Computed properties of Cd8S2Se3Te3 (Pmm2)

Cd8S2Se3Te3 was built from Pb8S2Se3Te3 (Pmm2; itself made from Pb4SSe3 by substitution) by replacing Pb by Cd.

Method
The geometry is from PBE (VASP, 450 eV cutoff) under symmetry constraints. Values from the machine-learned potential SevenNet-l3i5 follow a separate relaxation.

Computing times, on virtual CPUs of a shared server
Method | k-points | One run
PBE (VASP) | 7×4×3 | 3.9 min on 6 CPUs
SevenNet-l3i5 | n/a | under 1 s on 1 CPU
One run is the wall time to compute the 16-atom cell from scratch, at fixed geometry with those k-points, plus any analysis of its bands, orbitals and charges, which differs between methods.

A machine-learned potential finds that this structure, once disturbed, distorts and gains at least 152 meV per atom. The density of states is a broadened average over interpolated bands, and can be 20% or more from the value at the Fermi level itself. The formation energy's elemental references include the S8 molecule.

Structure
The crystal is orthorhombic (Pmm2). Its primitive cell in extended XYZ format, in Å:
16
Lattice="0 0 -3.9445 0 7.925 0 13.7594 0 0" pbc="T T T"
S 6.616 5.93 0
S 6.616 1.995 0
Se 13.352 5.924 0
Se 9.867 3.963 -1.972
Se 13.352 2.001 0
Te 9.93 0 -1.972
Te 3.093 0 -1.972
Te 3.129 3.963 -1.972
Cd 10.672 5.82 0
Cd 0.161 0 -1.972
Cd 4.074 5.946 0
Cd 7.083 0 -1.972
Cd 10.672 2.105 0
Cd 0.234 3.963 -1.972
Cd 4.074 1.979 0
Cd 7.15 3.963 -1.972

Stability
At 0 K, SevenNet-l3i5 finds it unstable, with imaginary vibration at the zone centre (down to 98i cm⁻¹).

Properties
Property | PBE | SevenNet-l3i5
Formation energy (eV/atom) | −0.384 | −0.417
Volume per atom (Å³) | 26.88 | 27.05
Density of states within 0.4 eV of E_F (states/eV per atom) | 0.15 | n/a

It has no band gap in PBE, and the states at the Fermi level are mainly Te p and Cd s.